Crystal record: SrCa2Fe6As6 (C2/m)

The starting structure is Materials Project mp-1218636.

Method
VASP relaxed the atoms and the lattice in PBE, with PBE PAW potentials (Ca_pv, Fe_pv, As, Sr_sv), a 520 eV cutoff, Gaussian smearing of 0.1 eV and 5×5×5 k-points along the computed cell's own vectors. The spins are collinear and spin–orbit coupling is left out, so no moment has an orbital part. An atom's moment is the part within a sphere round it, so the atoms' moments needn't add up to the cell's. In a test, a search of spin orders like the one below ended with antiparallel spins for three in four known antiferromagnets, and with parallel ones for seven in eight ferromagnets.

Computing times, on virtual CPUs of a shared Intel Xeon server
Method | k-points | Work | Runs | Total CPU time
PBE (VASP) | 5×5×5 | 1 cell of 15 atoms, relaxed | 6 | 11 h
A total includes any relaxation, mostly from another method's geometry, and further runs for band edges, spin states, other properties or references, whose cells and meshes can differ.

The PBE formation energy is against the pure elements, each relaxed by the same method, and has no fitted corrections. In a test on known compounds, such values lay typically 0.05 eV per atom from measured enthalpies, and over 0.18 in one case of ten. It doesn't show whether the crystal is stable against other compounds.

Structure
The crystal is monoclinic (C2/m). Its 15-atom cell in extended XYZ format, in Å:
15
Lattice="7.7982 -2.8186 -0.0169 7.7982 2.8186 -0.0169 -1.6644 0 5.8404" pbc="T T T"
Ca 4.089 0 3.873
Ca 9.843 0 1.934
Fe 9.031 1.409 4.84
Fe 6.966 -1.405 2.903
Fe 4.901 1.409 0.967
Fe 6.966 1.405 2.903
Fe 4.901 -1.409 0.967
Fe 9.031 -1.409 4.84
As 1.002 0 3.047
As 6.73 0 1.088
As 10.848 0 4.956
As 7.202 0 4.719
As 12.93 0 2.76
As 3.084 0 0.85
Sr 0 0 0

Spin moments in μB, in the same order of atoms:
PBE: 0.00 0.00 0.00 0.00 0.00 0.00 0.00 0.00 0.00 0.00 0.00 0.00 0.00 0.00 0.00

Results
Net spin moment of the 15-atom cell: PBE gives 0.00 μB
Formation energy: PBE gives −0.526 eV/atom
Volume: PBE gives 17.11 Å³ per atom

In PBE the state given has no atom with a moment of 0.1 μB or more, and no gap or one of under 0.1 eV. Its spins started with sizes of 3 μB on Fe. The crystal was first relaxed from a start with parallel spins, and two other patterns of signs were then tried at that geometry. The first state is the one given. The nearest other had antiparallel spins that cancel, and lay within 1 meV per atom of Fe of it, above or below. So small a difference leaves the true order open. The relaxation kept the symmetry of the atoms and their starting spins. Any distortions of under 0.02 Å were then averaged out.